Relaxed structures: ScInN2

A uniaxial stress strained ScInN2 along [0001]. Positive strain is tensile. Indices refer to the conventional cell of the ordered crystal (R3m). On the cubic axes of the simpler crystal in which Sc and In aren't told apart, [0001] is of the type <111>. The atoms and the rest of the lattice relaxed, so that the only stress is the imposed one.

ScInN2 (R3m), -0.75% uniaxial strain along [0001], relaxed in r2SCAN (VASP):
{"group": "R3m", "cell": {"a": 3.513, "c": 16.858}, "sites": [["In", "3a", 0, 0, 0.0003], ["N", "3a", 0, 0, 0.129], ["N", "3a", 0, 0, 0.6223], ["Sc", "3a", 0, 0, 0.4985]]}

ScInN2 (R3m), -0.75% uniaxial strain along [0001], relaxed in PBEsol (Quantum ESPRESSO):
{"group": "R3m", "cell": {"a": 3.49, "c": 16.721}, "sites": [["In", "3a", 0, 0, 0.9997], ["N", "3a", 0, 0, 0.3779], ["N", "3a", 0, 0, 0.8707], ["Sc", "3a", 0, 0, 0.5017]]}

ScInN2 (R3m), -0.75% uniaxial strain along [0001], relaxed in vdW-DF-cx (SIESTA):
{"group": "R3m", "cell": {"a": 3.519, "c": 16.86}, "sites": [["In", "3a", 0, 0, 0.0004], ["N", "3a", 0, 0, 0.1304], ["N", "3a", 0, 0, 0.6211], ["Sc", "3a", 0, 0, 0.4981]]}

ScInN2 (R3m), +0.75% uniaxial strain along [0001], relaxed in r2SCAN (VASP):
{"group": "R3m", "cell": {"a": 3.5, "c": 17.113}, "sites": [["In", "3a", 0, 0, 0.0008], ["N", "3a", 0, 0, 0.1283], ["N", "3a", 0, 0, 0.6218], ["Sc", "3a", 0, 0, 0.4991]]}

ScInN2 (R3m), +0.75% uniaxial strain along [0001], relaxed in PBEsol (Quantum ESPRESSO):
{"group": "R3m", "cell": {"a": 3.476, "c": 16.974}, "sites": [["In", "3a", 0, 0, 0.0008], ["N", "3a", 0, 0, 0.1287], ["N", "3a", 0, 0, 0.6216], ["Sc", "3a", 0, 0, 0.4989]]}

ScInN2 (R3m), +0.75% uniaxial strain along [0001], relaxed in vdW-DF-cx (SIESTA):
{"group": "R3m", "cell": {"a": 3.506, "c": 17.114}, "sites": [["In", "3a", 0, 0, 0.001], ["N", "3a", 0, 0, 0.1297], ["N", "3a", 0, 0, 0.6206], ["Sc", "3a", 0, 0, 0.4987]]}

ScInN2 (R3m), +1.5% uniaxial strain along [0001], relaxed in r2SCAN (VASP):
{"group": "R3m", "cell": {"a": 3.493, "c": 17.241}, "sites": [["In", "3a", 0, 0, 0.9989], ["N", "3a", 0, 0, 0.3784], ["N", "3a", 0, 0, 0.872], ["Sc", "3a", 0, 0, 0.5007]]}

ScInN2 (R3m), +1.5% uniaxial strain along [0001], relaxed in PBEsol (Quantum ESPRESSO):
{"group": "R3m", "cell": {"a": 3.469, "c": 17.1}, "sites": [["In", "3a", 0, 0, 0.0011], ["N", "3a", 0, 0, 0.1284], ["N", "3a", 0, 0, 0.6213], ["Sc", "3a", 0, 0, 0.4992]]}

ScInN2 (R3m), +1.5% uniaxial strain along [0001], relaxed in vdW-DF-cx (SIESTA):
{"group": "R3m", "cell": {"a": 3.499, "c": 17.242}, "sites": [["In", "3a", 0, 0, 0.0013], ["N", "3a", 0, 0, 0.1294], ["N", "3a", 0, 0, 0.6203], ["Sc", "3a", 0, 0, 0.499]]}

ScInN2 (R3m), +1.5% uniaxial strain along [0001], other dimensions held, relaxed in r2SCAN (VASP):
{"group": "R3m", "cell": {"a": 3.506, "c": 17.241}, "sites": [["In", "3a", 0, 0, 0.0009], ["N", "3a", 0, 0, 0.1282], ["N", "3a", 0, 0, 0.6217], ["Sc", "3a", 0, 0, 0.4992]]}

ScInN2 (R3m), +1.5% uniaxial strain along [0001], other dimensions held, relaxed in PBEsol (Quantum ESPRESSO):
{"group": "R3m", "cell": {"a": 3.483, "c": 17.1}, "sites": [["In", "3a", 0, 0, 0.999], ["N", "3a", 0, 0, 0.3786], ["N", "3a", 0, 0, 0.8715], ["Sc", "3a", 0, 0, 0.5009]]}

ScInN2 (R3m), +1.5% uniaxial strain along [0001], other dimensions held, relaxed in vdW-DF-cx (SIESTA):
{"group": "R3m", "cell": {"a": 3.513, "c": 17.242}, "sites": [["In", "3a", 0, 0, 0.9988], ["N", "3a", 0, 0, 0.3796], ["N", "3a", 0, 0, 0.8705], ["Sc", "3a", 0, 0, 0.5011]]}
